Relaxed structures: LaTaO4

Biaxial strain was applied to LaTaO4 in the (001) plane. Positive strain is tensile. Indices refer to the conventional cell of the ordered crystal (Cmc21). The atoms and the rest of the lattice relaxed, so that the only stress is the imposed one.

LaTaO4 (Cmc21), +1.2% biaxial strain in the (001) plane, relaxed in PBEsol (Quantum ESPRESSO):
{"group": "Cmc2_1", "cell": {"a": 3.992, "b": 14.839, "c": 5.539}, "sites": [["La", "4a", 0, 0.1746, 0.829], ["O", "4a", 0, 0.0896, 0.2548], ["O", "4a", 0, 0.3016, 0.5713], ["O", "4a", 0, 0.3337, 0.0529], ["O", "4a", 0, 0.4709, 0.4431], ["Ta", "4a", 0, 0.4141, 0.7822]]}

LaTaO4 (Cmc21), +2.4% biaxial strain in the (001) plane, relaxed in PBEsol (Quantum ESPRESSO):
{"group": "Cmc2_1", "cell": {"a": 4.039, "b": 15.015, "c": 5.485}, "sites": [["La", "4a", 0, 0.1767, 0.174], ["O", "4a", 0, 0.0914, 0.7417], ["O", "4a", 0, 0.3029, 0.4325], ["O", "4a", 0, 0.3322, 0.9472], ["O", "4a", 0, 0.4731, 0.553], ["Ta", "4a", 0, 0.4137, 0.2181]]}

LaTaO4 (Cmc21), +3.6% biaxial strain in the (001) plane, relaxed in PBEsol (Quantum ESPRESSO):
{"group": "Cmc2_1", "cell": {"a": 4.086, "b": 15.191, "c": 5.438}, "sites": [["La", "4a", 0, 0.1789, 0.1767], ["O", "4a", 0, 0.093, 0.7394], ["O", "4a", 0, 0.3042, 0.436], ["O", "4a", 0, 0.3309, 0.9476], ["O", "4a", 0, 0.4755, 0.5485], ["Ta", "4a", 0, 0.4134, 0.2183]]}

LaTaO4 (Cmc21), +3.6% biaxial strain in the (001) plane, other dimensions held, relaxed in PBEsol (Quantum ESPRESSO):
{"group": "Cmc2_1", "cell": {"a": 4.086, "b": 15.191, "c": 5.601}, "sites": [["La", "4a", 0, 0.1814, 0.1704], ["O", "4a", 0, 0.0928, 0.7481], ["O", "4a", 0, 0.3046, 0.4355], ["O", "4a", 0, 0.331, 0.9543], ["O", "4a", 0, 0.4784, 0.5396], ["Ta", "4a", 0, 0.4139, 0.2188]]}
